Relaxed structures: NbRh3

The amount of Sb in NbRh3 was varied, by putting it in place of one Nb atom in cells of 36 and 16 atoms. In each cell the atoms and the lattice relaxed.

NbRh3 (Pm-3m), relaxed in vdW-DF3-opt1 (Quantum ESPRESSO):
{"group": "Pm-3m", "cell": {"a": 3.86}, "sites": [["Nb", "1a", 0, 0, 0], ["Rh", "3c", 0, 0.5, 0.5]]}

NbRh3 (Pm-3m), relaxed in r2SCAN+rVV10 (VASP):
{"group": "Pm-3m", "cell": {"a": 3.871}, "sites": [["Nb", "1a", 0, 0, 0], ["Rh", "3c", 0, 0.5, 0.5]]}

Sb substituting for Nb in NbRh3 (Pm-3m), 11.1% Sb, relaxed in r2SCAN (our DFT code):
{"group": "R-3", "cell": {"a": 9.487, "c": 20.127}, "sites": [["Nb", "6c", 0, 0, 0.3332], ["Nb", "18f", 0.0007, 0.336, 0.8878], ["Rh", "9e", 0, 0.5, 0], ["Rh", "18f", 0.0001, 0.1667, 0.7779], ["Rh", "18f", 0.0004, 0.1691, 0.1125], ["Rh", "18f", 0.0004, 0.8339, 0.5556], ["Rh", "18f", 0.0048, 0.5025, 0.3336], ["Sb", "3a", 0, 0, 0]]}

Sb substituting for Nb in NbRh3 (Pm-3m), 11.1% Sb, relaxed in PBEsol (our DFT code):
{"group": "R-3", "cell": {"a": 9.436, "c": 20.019}, "sites": [["Nb", "6c", 0, 0, 0.3333], ["Nb", "18f", 0.0006, 0.3357, 0.888], ["Rh", "9e", 0, 0.5, 0], ["Rh", "18f", 0.0001, 0.1668, 0.7779], ["Rh", "18f", 0.0003, 0.1691, 0.1125], ["Rh", "18f", 0.0004, 0.8339, 0.5556], ["Rh", "18f", 0.0048, 0.5025, 0.3336], ["Sb", "3a", 0, 0, 0]]}

Sb substituting for Nb in NbRh3 (Pm-3m), 11.1% Sb, relaxed in HSE06 (our DFT code):
{"group": "R-3", "cell": {"a": 9.436, "c": 20.011}, "sites": [["Nb", "6c", 0, 0, 0.3332], ["Nb", "18f", 0.0008, 0.3362, 0.8878], ["Rh", "9e", 0, 0.5, 0], ["Rh", "18f", 0.0001, 0.1667, 0.7779], ["Rh", "18f", 0.0004, 0.1692, 0.1125], ["Rh", "18f", 0.0005, 0.834, 0.5556], ["Rh", "18f", 0.0049, 0.5025, 0.3336], ["Sb", "3a", 0, 0, 0]]}

Sb substituting for Nb in NbRh3 (Pm-3m), 25% Sb, relaxed in r2SCAN (our DFT code):
{"group": "Im-3m", "cell": {"a": 7.763}, "sites": [["Nb", "6b", 0, 0, 0.5], ["Rh", "24h", 0, 0.253, 0.253], ["Sb", "2a", 0, 0, 0]]}

Sb substituting for Nb in NbRh3 (Pm-3m), 25% Sb, relaxed in PBEsol (our DFT code):
{"group": "Im-3m", "cell": {"a": 7.721}, "sites": [["Nb", "6b", 0, 0, 0.5], ["Rh", "24h", 0, 0.253, 0.253], ["Sb", "2a", 0, 0, 0]]}

Sb substituting for Nb in NbRh3 (Pm-3m), 25% Sb, relaxed in vdW-DF3-opt1 (Quantum ESPRESSO):
{"group": "Im-3m", "cell": {"a": 7.752}, "sites": [["Nb", "6b", 0, 0, 0.5], ["Rh", "24h", 0, 0.2532, 0.2532], ["Sb", "2a", 0, 0, 0]]}

Sb substituting for Nb in NbRh3 (Pm-3m), 25% Sb, relaxed in r2SCAN+rVV10 (VASP):
{"group": "Im-3m", "cell": {"a": 7.767}, "sites": [["Nb", "6b", 0, 0, 0.5], ["Rh", "24h", 0, 0.2526, 0.2526], ["Sb", "2a", 0, 0, 0]]}

Sb substituting for Nb in NbRh3 (Pm-3m), 25% Sb, relaxed in HSE06 (our DFT code):
{"group": "Im-3m", "cell": {"a": 7.72}, "sites": [["Nb", "6b", 0, 0, 0.5], ["Rh", "24h", 0, 0.2531, 0.2531], ["Sb", "2a", 0, 0, 0]]}
